Relaxed structures: Mg2In2O5

A uniaxial stress strained Mg2In2O5 along [0001]. Positive strain is tensile. Indices refer to the conventional cell of the ordered crystal (R3m). The atoms and the rest of the lattice relaxed, so that the only stress is the imposed one.

Mg2In2O5 (R3m), relaxed in r2SCAN (our DFT code):
{"group": "R3m", "cell": {"a": 3.449, "c": 33.862}, "sites": [["In", "3a", 0, 0, 0.4135], ["In", "3a", 0, 0, 0.5793], ["Mg", "3a", 0, 0, 0.0011], ["Mg", "3a", 0, 0, 0.1582], ["O", "3a", 0, 0, 0.0813], ["O", "3a", 0, 0, 0.2161], ["O", "3a", 0, 0, 0.35], ["O", "3a", 0, 0, 0.4774], ["O", "3a", 0, 0, 0.9434]]}

Mg2In2O5 (R3m), relaxed in PBEsol+D3(BJ) (SIESTA):
{"group": "R3m", "cell": {"a": 3.473, "c": 33.607}, "sites": [["In", "3a", 0, 0, 0.4136], ["In", "3a", 0, 0, 0.5789], ["Mg", "3a", 0, 0, 0.0014], ["Mg", "3a", 0, 0, 0.1575], ["O", "3a", 0, 0, 0.0824], ["O", "3a", 0, 0, 0.216], ["O", "3a", 0, 0, 0.3498], ["O", "3a", 0, 0, 0.4777], ["O", "3a", 0, 0, 0.9431]]}

Mg2In2O5 (R3m), -1.5% uniaxial strain along [0001], relaxed in r2SCAN (our DFT code):
{"group": "R3m", "cell": {"a": 3.461, "c": 33.354}, "sites": [["In", "3a", 0, 0, 0.4136], ["In", "3a", 0, 0, 0.5792], ["Mg", "3a", 0, 0, 0.0014], ["Mg", "3a", 0, 0, 0.1579], ["O", "3a", 0, 0, 0.0815], ["O", "3a", 0, 0, 0.2162], ["O", "3a", 0, 0, 0.3496], ["O", "3a", 0, 0, 0.4778], ["O", "3a", 0, 0, 0.9433]]}

Mg2In2O5 (R3m), -1.5% uniaxial strain along [0001], relaxed in PBEsol (our DFT code):
{"group": "R3m", "cell": {"a": 3.468, "c": 33.314}, "sites": [["In", "3a", 0, 0, 0.4208], ["In", "3a", 0, 0, 0.5865], ["Mg", "3a", 0, 0, 0.8423], ["Mg", "3a", 0, 0, 0.9985], ["O", "3a", 0, 0, 0.0568], ["O", "3a", 0, 0, 0.5222], ["O", "3a", 0, 0, 0.6504], ["O", "3a", 0, 0, 0.7837], ["O", "3a", 0, 0, 0.9184]]}

Mg2In2O5 (R3m), -1.5% uniaxial strain along [0001], relaxed in PBEsol+D3(BJ) (SIESTA):
{"group": "R3m", "cell": {"a": 3.487, "c": 33.104}, "sites": [["In", "3a", 0, 0, 0.4211], ["In", "3a", 0, 0, 0.5864], ["Mg", "3a", 0, 0, 0.8427], ["Mg", "3a", 0, 0, 0.9984], ["O", "3a", 0, 0, 0.0571], ["O", "3a", 0, 0, 0.5218], ["O", "3a", 0, 0, 0.6506], ["O", "3a", 0, 0, 0.7838], ["O", "3a", 0, 0, 0.9177]]}

Mg2In2O5 (R3m), +1.5% uniaxial strain along [0001], relaxed in r2SCAN (our DFT code):
{"group": "R3m", "cell": {"a": 3.438, "c": 34.37}, "sites": [["In", "3a", 0, 0, 0.4135], ["In", "3a", 0, 0, 0.5794], ["Mg", "3a", 0, 0, 0.0009], ["Mg", "3a", 0, 0, 0.1585], ["O", "3a", 0, 0, 0.0812], ["O", "3a", 0, 0, 0.2161], ["O", "3a", 0, 0, 0.3502], ["O", "3a", 0, 0, 0.477], ["O", "3a", 0, 0, 0.9436]]}

Mg2In2O5 (R3m), +1.5% uniaxial strain along [0001], relaxed in PBEsol (our DFT code):
{"group": "R3m", "cell": {"a": 3.444, "c": 34.328}, "sites": [["In", "3a", 0, 0, 0.4135], ["In", "3a", 0, 0, 0.5794], ["Mg", "3a", 0, 0, 0.0011], ["Mg", "3a", 0, 0, 0.1583], ["O", "3a", 0, 0, 0.0814], ["O", "3a", 0, 0, 0.2161], ["O", "3a", 0, 0, 0.3503], ["O", "3a", 0, 0, 0.477], ["O", "3a", 0, 0, 0.9435]]}

Mg2In2O5 (R3m), +1.5% uniaxial strain along [0001], relaxed in PBEsol+D3(BJ) (SIESTA):
{"group": "R3m", "cell": {"a": 3.461, "c": 34.112}, "sites": [["In", "3a", 0, 0, 0.4211], ["In", "3a", 0, 0, 0.5865], ["Mg", "3a", 0, 0, 0.8423], ["Mg", "3a", 0, 0, 0.9989], ["O", "3a", 0, 0, 0.0567], ["O", "3a", 0, 0, 0.5227], ["O", "3a", 0, 0, 0.6498], ["O", "3a", 0, 0, 0.7841], ["O", "3a", 0, 0, 0.9174]]}

Mg2In2O5 (R3m), +3% uniaxial strain along [0001], relaxed in r2SCAN (our DFT code):
{"group": "R3m", "cell": {"a": 3.428, "c": 34.878}, "sites": [["In", "3a", 0, 0, 0.4205], ["In", "3a", 0, 0, 0.5866], ["Mg", "3a", 0, 0, 0.8412], ["Mg", "3a", 0, 0, 0.9993], ["O", "3a", 0, 0, 0.0563], ["O", "3a", 0, 0, 0.5233], ["O", "3a", 0, 0, 0.6495], ["O", "3a", 0, 0, 0.784], ["O", "3a", 0, 0, 0.919]]}

Mg2In2O5 (R3m), +3% uniaxial strain along [0001], relaxed in PBEsol (our DFT code):
{"group": "R3m", "cell": {"a": 3.433, "c": 34.835}, "sites": [["In", "3a", 0, 0, 0.4134], ["In", "3a", 0, 0, 0.5795], ["Mg", "3a", 0, 0, 0.0009], ["Mg", "3a", 0, 0, 0.1586], ["O", "3a", 0, 0, 0.0812], ["O", "3a", 0, 0, 0.216], ["O", "3a", 0, 0, 0.3505], ["O", "3a", 0, 0, 0.4766], ["O", "3a", 0, 0, 0.9436]]}

Mg2In2O5 (R3m), +3% uniaxial strain along [0001], relaxed in PBEsol+D3(BJ) (SIESTA):
{"group": "R3m", "cell": {"a": 3.45, "c": 34.616}, "sites": [["In", "3a", 0, 0, 0.4211], ["In", "3a", 0, 0, 0.5866], ["Mg", "3a", 0, 0, 0.8422], ["Mg", "3a", 0, 0, 0.9992], ["O", "3a", 0, 0, 0.0566], ["O", "3a", 0, 0, 0.5231], ["O", "3a", 0, 0, 0.6495], ["O", "3a", 0, 0, 0.7843], ["O", "3a", 0, 0, 0.9171]]}

Mg2In2O5 (R3m), +3% uniaxial strain along [0001], other dimensions held, relaxed in r2SCAN (our DFT code):
{"group": "R3m", "cell": {"a": 3.449, "c": 34.878}, "sites": [["In", "3a", 0, 0, 0.4134], ["In", "3a", 0, 0, 0.5795], ["Mg", "3a", 0, 0, 0.0008], ["Mg", "3a", 0, 0, 0.1588], ["O", "3a", 0, 0, 0.081], ["O", "3a", 0, 0, 0.2161], ["O", "3a", 0, 0, 0.3505], ["O", "3a", 0, 0, 0.4767], ["O", "3a", 0, 0, 0.9436]]}

Mg2In2O5 (R3m), +3% uniaxial strain along [0001], other dimensions held, relaxed in PBEsol (our DFT code):
{"group": "R3m", "cell": {"a": 3.455, "c": 34.835}, "sites": [["In", "3a", 0, 0, 0.4134], ["In", "3a", 0, 0, 0.5795], ["Mg", "3a", 0, 0, 0.001], ["Mg", "3a", 0, 0, 0.1585], ["O", "3a", 0, 0, 0.0811], ["O", "3a", 0, 0, 0.2161], ["O", "3a", 0, 0, 0.3505], ["O", "3a", 0, 0, 0.4766], ["O", "3a", 0, 0, 0.9435]]}

Mg2In2O5 (R3m), +3% uniaxial strain along [0001], other dimensions held, relaxed in PBEsol+D3(BJ) (SIESTA):
{"group": "R3m", "cell": {"a": 3.474, "c": 34.616}, "sites": [["In", "3a", 0, 0, 0.4135], ["In", "3a", 0, 0, 0.5791], ["Mg", "3a", 0, 0, 0.0011], ["Mg", "3a", 0, 0, 0.1579], ["O", "3a", 0, 0, 0.0822], ["O", "3a", 0, 0, 0.2159], ["O", "3a", 0, 0, 0.3505], ["O", "3a", 0, 0, 0.4769], ["O", "3a", 0, 0, 0.9434]]}
